Trigonal CoPt2Al from first principles

CoPt2Al was modelled from CoPt2Ni (R3m; itself made from Ni by substitution) by replacing Ni by Al.

VASP relaxed the cell in PBEsol, with PBE PAW potentials (Al, Co, Pt), a 500 eV cutoff, Gaussian smearing of 0.1 eV. A copy was also relaxed with the machine-learned potential PET-OMat-S.

Computing times, on virtual CPUs of a shared server
Method | k-points | One run
PBEsol (VASP) | 16×16×16 | 5.7 min on 2 CPUs
rSCAN (VASP) | 16×16×16 | 11 min on 6 CPUs
PET-OMat-S | n/a | under 1 s on 1 CPU
One run is the wall time to compute the 4-atom cell from scratch, at fixed geometry with those k-points, plus any analysis of its bands, orbitals and charges, which differs between methods.

The plasma energy is the unscreened one, from the bands' slopes on the Fermi surface, which was sampled on a fine grid of its own, and not on the k-mesh. It is not the plasmon's energy, which is shifted by transitions between bands. Among metals that have been measured, Drude fits to optical data mostly come within 10% of such values for simple and noble metals. They are up to about 40% lower for transition metals and their compounds, and lower still for strongly correlated ones. The mean over directions is a root mean square, and can be far from the value in any one direction: here the values in the basal plane and along c differ by a factor of up to 1.6. Spin-orbit coupling can matter with Pt: in tests on metals with 5d elements, it lowered the plasma energy by 5% typically and 17% at most. Bulk CoPt2Al was computed with parallel spins. At its relaxed geometry under PBEsol, one antiparallel start ends about 75 meV per magnetic atom higher, and no other order was tried.

The crystal is trigonal (R3m). Its primitive cell in extended XYZ format, in Å:
4
Lattice="1.3704 2.3735 0 -1.3704 2.3735 0 0 -1.5824 8.366" pbc="T T T"
Co 0 1.582 4.068
Al 0 3.165 2.198
Pt 0 0 0.166
Pt 0 0 6.116

Property | Method and value
Formation energy (eV/atom) | PBEsol gives −0.296, PET-OMat-S gives −0.328
Spin moment per atom (μB) | PBEsol gives 0.31
Volume per atom (Å³) | PBEsol gives 13.61, PET-OMat-S gives 14.16
Drude plasma energy (mean over directions), in eV | PBEsol gives 5.28

It has no band gap in PBEsol, and the states at the Fermi level are mainly Co d and Pt d. rSCAN in the program VASP disagrees on the spin moment per atom, giving 0.47 μB.

At 0 K, PET-OMat-S finds no imaginary vibration in a supercell of 64 atoms.